Relaxed structures: MgBi2TiS6

In MgBi2TiS6, every Bi atom was replaced by As, In or Sb. Each began in the structure of MgBi2TiS6, and the atoms and the lattice relaxed within its symmetry.

MgIn2TiS6 (R3), held on the lattice of MgBi2TiS6, relaxed in PBEsol (VASP):
{"group": "R3", "cell": {"a": 6.686, "c": 17.148}, "sites": [["In", "3a", 0, 0, 0.0092], ["In", "3a", 0, 0, 0.5045], ["Mg", "3a", 0, 0, 0.7183], ["S", "9b", 0.0356, 0.3381, 0.2814], ["S", "9b", 0.0477, 0.6742, 0.7866], ["Ti", "3a", 0, 0, 0.218]]}
